Relaxed structures: HfRu2B2

Hydrostatic pressure was applied to HfRu2B2. The atoms and the lattice relaxed at each pressure.

HfRu2B2 (I4/mmm), relaxed in r2SCAN-L (VASP):
{"group": "I4/mmm", "cell": {"a": 3.742, "c": 8.645}, "sites": [["B", "4e", 0, 0, 0.3936], ["Hf", "2a", 0, 0, 0], ["Ru", "4d", 0, 0.5, 0.25]]}

HfRu2B2 (I4/mmm), relaxed in r2SCAN+SOC (our DFT code):
{"group": "I4/mmm", "cell": {"a": 3.731, "c": 8.63}, "sites": [["B", "4e", 0, 0, 0.3915], ["Hf", "2a", 0, 0, 0], ["Ru", "4d", 0, 0.5, 0.25]]}

HfRu2B2 (I4/mmm), relaxed in HSE06 (our DFT code):
{"group": "I4/mmm", "cell": {"a": 3.796, "c": 8.333}, "sites": [["B", "4e", 0, 0, 0.3807], ["Hf", "2a", 0, 0, 0], ["Ru", "4d", 0, 0.5, 0.25]]}

HfRu2B2 (I4/mmm), relaxed in HISS+SOC (our DFT code) (doubtful: this method may have relaxed the cell to another structure than the given one):
{"group": "I4/mmm", "cell": {"a": 3.873, "c": 8.396}, "sites": [["B", "4e", 0, 0, 0.3472], ["Hf", "2a", 0, 0, 0], ["Ru", "4d", 0, 0.5, 0.25]]}

HfRu2B2 (I4/mmm), relaxed in optB88-vdW (CP2K):
{"group": "I4/mmm", "cell": {"a": 3.755, "c": 8.626}, "sites": [["B", "4e", 0, 0, 0.3937], ["Hf", "2a", 0, 0, 0], ["Ru", "4d", 0, 0.5, 0.25]]}

HfRu2B2 (I4/mmm), at 4 GPa, relaxed in r2SCAN (our DFT code):
{"group": "I4/mmm", "cell": {"a": 3.713, "c": 8.59}, "sites": [["B", "4e", 0, 0, 0.3922], ["Hf", "2a", 0, 0, 0], ["Ru", "4d", 0, 0.5, 0.25]]}

HfRu2B2 (I4/mmm), at 4 GPa, relaxed in PBEsol (our DFT code):
{"group": "I4/mmm", "cell": {"a": 3.685, "c": 8.596}, "sites": [["B", "4e", 0, 0, 0.3929], ["Hf", "2a", 0, 0, 0], ["Ru", "4d", 0, 0.5, 0.25]]}

HfRu2B2 (I4/mmm), at 4 GPa, relaxed in LDA (VASP):
{"group": "I4/mmm", "cell": {"a": 3.669, "c": 8.513}, "sites": [["B", "4e", 0, 0, 0.3934], ["Hf", "2a", 0, 0, 0], ["Ru", "4d", 0, 0.5, 0.25]]}

HfRu2B2 (I4/mmm), at 4 GPa, relaxed in r2SCAN-L (VASP):
{"group": "I4/mmm", "cell": {"a": 3.722, "c": 8.607}, "sites": [["B", "4e", 0, 0, 0.3942], ["Hf", "2a", 0, 0, 0], ["Ru", "4d", 0, 0.5, 0.25]]}

HfRu2B2 (I4/mmm), at 4 GPa, relaxed in r2SCAN+SOC (our DFT code):
{"group": "I4/mmm", "cell": {"a": 3.711, "c": 8.592}, "sites": [["B", "4e", 0, 0, 0.3923], ["Hf", "2a", 0, 0, 0], ["Ru", "4d", 0, 0.5, 0.25]]}

HfRu2B2 (I4/mmm), at 4 GPa, relaxed in HSE06 (our DFT code):
{"group": "I4/mmm", "cell": {"a": 3.78, "c": 8.263}, "sites": [["B", "4e", 0, 0, 0.3826], ["Hf", "2a", 0, 0, 0], ["Ru", "4d", 0, 0.5, 0.25]]}

HfRu2B2 (I4/mmm), at 8 GPa, relaxed in r2SCAN (our DFT code):
{"group": "I4/mmm", "cell": {"a": 3.694, "c": 8.553}, "sites": [["B", "4e", 0, 0, 0.3929], ["Hf", "2a", 0, 0, 0], ["Ru", "4d", 0, 0.5, 0.25]]}

HfRu2B2 (I4/mmm), at 8 GPa, relaxed in PBEsol (our DFT code):
{"group": "I4/mmm", "cell": {"a": 3.667, "c": 8.561}, "sites": [["B", "4e", 0, 0, 0.3936], ["Hf", "2a", 0, 0, 0], ["Ru", "4d", 0, 0.5, 0.25]]}

HfRu2B2 (I4/mmm), at 8 GPa, relaxed in LDA (VASP):
{"group": "I4/mmm", "cell": {"a": 3.652, "c": 8.48}, "sites": [["B", "4e", 0, 0, 0.394], ["Hf", "2a", 0, 0, 0], ["Ru", "4d", 0, 0.5, 0.25]]}

HfRu2B2 (I4/mmm), at 8 GPa, relaxed in r2SCAN-L (VASP):
{"group": "I4/mmm", "cell": {"a": 3.702, "c": 8.573}, "sites": [["B", "4e", 0, 0, 0.3948], ["Hf", "2a", 0, 0, 0], ["Ru", "4d", 0, 0.5, 0.25]]}

HfRu2B2 (I4/mmm), at 8 GPa, relaxed in r2SCAN+SOC (our DFT code):
{"group": "I4/mmm", "cell": {"a": 3.693, "c": 8.557}, "sites": [["B", "4e", 0, 0, 0.393], ["Hf", "2a", 0, 0, 0], ["Ru", "4d", 0, 0.5, 0.25]]}

HfRu2B2 (I4/mmm), at 8 GPa, relaxed in HSE06 (our DFT code):
{"group": "I4/mmm", "cell": {"a": 3.764, "c": 8.212}, "sites": [["B", "4e", 0, 0, 0.3838], ["Hf", "2a", 0, 0, 0], ["Ru", "4d", 0, 0.5, 0.25]]}

HfRu2B2 (I4/mmm), at 12 GPa, relaxed in r2SCAN (our DFT code):
{"group": "I4/mmm", "cell": {"a": 3.677, "c": 8.519}, "sites": [["B", "4e", 0, 0, 0.3935], ["Hf", "2a", 0, 0, 0], ["Ru", "4d", 0, 0.5, 0.25]]}

HfRu2B2 (I4/mmm), at 12 GPa, relaxed in PBEsol (our DFT code):
{"group": "I4/mmm", "cell": {"a": 3.65, "c": 8.528}, "sites": [["B", "4e", 0, 0, 0.3941], ["Hf", "2a", 0, 0, 0], ["Ru", "4d", 0, 0.5, 0.25]]}

HfRu2B2 (I4/mmm), at 12 GPa, relaxed in LDA (VASP):
{"group": "I4/mmm", "cell": {"a": 3.637, "c": 8.447}, "sites": [["B", "4e", 0, 0, 0.3944], ["Hf", "2a", 0, 0, 0], ["Ru", "4d", 0, 0.5, 0.25]]}

HfRu2B2 (I4/mmm), at 12 GPa, relaxed in r2SCAN-L (VASP):
{"group": "I4/mmm", "cell": {"a": 3.684, "c": 8.54}, "sites": [["B", "4e", 0, 0, 0.3953], ["Hf", "2a", 0, 0, 0], ["Ru", "4d", 0, 0.5, 0.25]]}

HfRu2B2 (I4/mmm), at 12 GPa, relaxed in r2SCAN+SOC (our DFT code):
{"group": "I4/mmm", "cell": {"a": 3.676, "c": 8.523}, "sites": [["B", "4e", 0, 0, 0.3936], ["Hf", "2a", 0, 0, 0], ["Ru", "4d", 0, 0.5, 0.25]]}

HfRu2B2 (I4/mmm), at 12 GPa, relaxed in HSE06 (our DFT code):
{"group": "I4/mmm", "cell": {"a": 3.747, "c": 8.174}, "sites": [["B", "4e", 0, 0, 0.385], ["Hf", "2a", 0, 0, 0], ["Ru", "4d", 0, 0.5, 0.25]]}

HfRu2B2 (I4/mmm), at 12 GPa, relaxed in HISS+SOC (our DFT code) (doubtful: the cells may differ in a second way, such as a distortion that only some of them made, so their differences needn't come from the stated change):
{"group": "I4/mmm", "cell": {"a": 3.759, "c": 8.071}, "sites": [["B", "4e", 0, 0, 0.3828], ["Hf", "2a", 0, 0, 0], ["Ru", "4d", 0, 0.5, 0.25]]}

HfRu2B2 (I4/mmm), at 12 GPa, relaxed in optB88-vdW (CP2K):
{"group": "I4/mmm", "cell": {"a": 3.696, "c": 8.517}, "sites": [["B", "4e", 0, 0, 0.3953], ["Hf", "2a", 0, 0, 0], ["Ru", "4d", 0, 0.5, 0.25]]}
